Crystal record: BaPd2Si (R-3m)

This crystal was modelled from BaPd2Ga (R-3m) by replacing Ga by Si.

r2SCAN: meta-GGA DFT, gave the structure
HSE06: hybrid DFT, relaxed for itself

Computing times, on virtual CPUs of a shared AMD EPYC server
Method | k-points | One run
r2SCAN | 10×10×10 | 52 s on 1 CPU
r2SCAN+rVV10 | 10×10×10 | 30 s on 1 CPU
HSEsol | 8×8×8 | 52 s on 4 CPUs
HSE06 | 8×8×8 | 51 s on 4 CPUs
PBEsol+DMFT (w2dynamics) | 10×10×10 | not given
One run is the wall time to compute the 4-atom cell from scratch, at fixed geometry with those k-points, plus any analysis of its bands, orbitals and charges, which differs between methods. DMFT's k-points and times are for primitive cells, which can have fewer atoms, and one run covers its bands and all the iterations of its loop.

The plasma energy is the unscreened one, from the bands' slopes on the Fermi surface, which was sampled on a fine grid of its own, and not on the k-mesh. It is not the plasmon's energy, which is shifted by transitions between bands. Among metals that have been measured, Drude fits to optical data mostly come within 10% of such values for simple and noble metals. They are up to about 40% lower for transition metals and their compounds, and lower still for strongly correlated ones. The mean over directions is a root mean square, and can be far from the value in any one direction: here the values in the basal plane and along c differ by a factor of up to 3.7. The resistivity is only the part that phonons cause in a perfect, ordered crystal, by the Boltzmann equation with harmonic phonons and no thermal expansion. In tests, half of 74 compounds measured 1.1 to 2 times r2SCAN's value, or 1.2 to 2.1 times PBEsol's, in part from their defects. A quarter measured more, carbides often several times as much, and a few about a third less than was computed. The mean over directions is the inverse of the mean conductivity, and is near a polycrystal's value. HSE06 tends to make a metal's bands too wide and its moments too large, so a GGA is often nearer to measurement.

The crystal is trigonal (R-3m). Its primitive cell in POSCAR format:
BaPd2Si
1.0
-4.2923 0 0
2.1462 -3.7173 0
2.1462 1.2391 5.6757
Si Pd Ba
1 2 1
Direct
0 0.5 0.5
0.394 0.197 0.591
0.606 0.803 0.409
0 0 0

Property | r2SCAN | HSE06
Formation energy (eV/atom) | −0.716 | −0.787
Volume per atom (Å³) | 22.64 | 22.64
Resistivity from phonons at 300 K (mean over directions), in μΩ cm | 18.2 | n/a
Drude plasma energy (mean over directions), in eV | 5.86 | n/a

It has no band gap in r2SCAN. It has none in HSEsol or HSE06 either. Dynamical mean-field theory (PBEsol+DMFT in w2dynamics; U = 5.1 eV and J = 0.7 eV on Pd d) describes the paramagnet at 600 K. Such results depend on U and J. The paramagnet is a Fermi liquid. It has a mass enhancement of 1.0 and no large unscreened d moment.

At 0 K, r2SCAN finds no imaginary vibration in a supercell of 256 atoms.